Tetragonal Rb2AuBr from first principles

The starting structure is a calculated one from the Alexandria database (agm001118158).

Structure relaxed by HSE06 in the program VASP. Also run on that structure: SCAN (GPAW). Relaxed separately: r2SCAN (VASP) and the machine-learned potential PET-OMat-S.

Computing times, on virtual CPUs of a shared AMD EPYC server
Method | k-points | One run
HSE06 (VASP) | 6×6×3 | not given
r2SCAN (VASP) | 7×7×4 | not given
SCAN (GPAW) | 7×7×4 | 2.7 min on 2 CPUs
HSE12s (VASP) | 4×4×2 | not given
PET-OMat-S | n/a | under 1 s on 1 CPU
One run is the wall time to compute the 4-atom cell from scratch, at fixed geometry with those k-points, plus any analysis of its bands, orbitals and charges, which differs between methods. Semilocal runs correct the energies, forces and stresses of HSE06 (VASP) for a coarse k-mesh, and a single run's time leaves them out.

The formation energy's elemental references include the Br2 molecule.

Tetragonal, P4/mmm (No. 123), with a = 4.173 Å, c = 8.441 Å
Br 1d (1/2, 1/2, 1/2)
Rb 2g (0, 0, 0.257)
Au 1c (1/2, 1/2, 0)

Property | Method and value
Band gap (eV) | HSE06 gives 1.91, r2SCAN gives 1.91, SCAN gives 2.13
Formation energy (eV/atom) | HSE06 gives −1.044, r2SCAN gives −1.183, PET-OMat-S gives −1.050
Volume per atom (Å³) | HSE06 gives 36.74, r2SCAN gives 34.99, PET-OMat-S gives 37.20
Bulk modulus (GPa) | PET-OMat-S gives 13
Harmonic-mean electron mass (m_e) | r2SCAN gives 0.419
Harmonic-mean hole mass (m_e) | r2SCAN gives 0.45
Shear modulus (GPa) | PET-OMat-S gives 8
Debye temperature from elasticity (K) | PET-OMat-S gives 123
Highest TO phonon at Γ (cm⁻¹) | r2SCAN gives 98, PET-OMat-S gives 98

In HSE06 the gap is indirect.

At 0 K, PBEsol in the program Quantum ESPRESSO finds no imaginary vibration at the zone centre.